Crystal record: W3IrPtAl3 (P3)

W3IrPtAl3 was modelled from Mo3IrPtAl3 (R3; itself made from Mo3Ir by substitution) by rearranging the Ir and Pt atoms into a pattern of space group P3, then replacing Mo by W.

We optimised the atoms and lattice with plane-wave r2SCAN in our DFT code, keeping the symmetry. For comparison we relaxed it with the hybrid HSE06 (our DFT code) and the machine-learned potential PET-OMAD-S.

Computing times, on virtual CPUs of a shared AMD EPYC server
Method | k-points | One run
r2SCAN (our DFT code) | 6×6×4 | 2.4 min on 2 CPUs
r2SCAN (VASP) | 6×6×4 | not given
r2SCAN+SOC (our DFT code) | 6×6×4 | 2.3 min on 6 CPUs
HSE06 (our DFT code) | 6×6×4 | 82 s on 16 CPUs
PET-OMAD-S | n/a | under 1 s on 1 CPU
One run is the wall time to compute the 24-atom cell from scratch, at fixed geometry with those k-points, plus any analysis of its bands, orbitals and charges, which differs between methods.

HSE06 tends to make a metal's bands too wide and its moments too large, so a GGA is often nearer to measurement. The density of states is a broadened average over interpolated bands, and can be 20% or more from the value at the Fermi level itself.

Trigonal, P3 (No. 143), with a = 6.976 Å, c = 8.624 Å
Al 3d (0.0147, 0.2690, 0.738), 3d (0.4078, 0.0604, 0.091), 3d (0.0884, 0.4172, 0.416)
W 3d (0.4265, 0.3281, 0.579), 3d (0.3327, 0.3781, 0.916), 3d (0.2608, 0.2491, 0.253)
Ir 1a (0, 0, 0.001), 1c (2/3, 1/3, 0.322), 1c (2/3, 1/3, 0.837)
Pt 1b (1/3, 2/3, 0.673), 1a (0, 0, 0.508), 1b (1/3, 2/3, 0.154)

Property | Method and value
Formation energy (eV/atom) | r2SCAN gives −0.139, HSE06 gives −0.143, PET-OMAD-S gives −0.159
Volume per atom (Å³) | r2SCAN gives 15.14, HSE06 gives 15.16, PET-OMAD-S gives 14.90
Bulk modulus (GPa) | PET-OMAD-S gives 225
Density of states within 0.4 eV of E_F (states/eV per atom) | r2SCAN gives 0.67, HSE06 gives 0.48

It has no band gap in r2SCAN. It has none in HSE06 either.

At 0 K, PET-OMAD-S finds no imaginary vibration at the zone centre.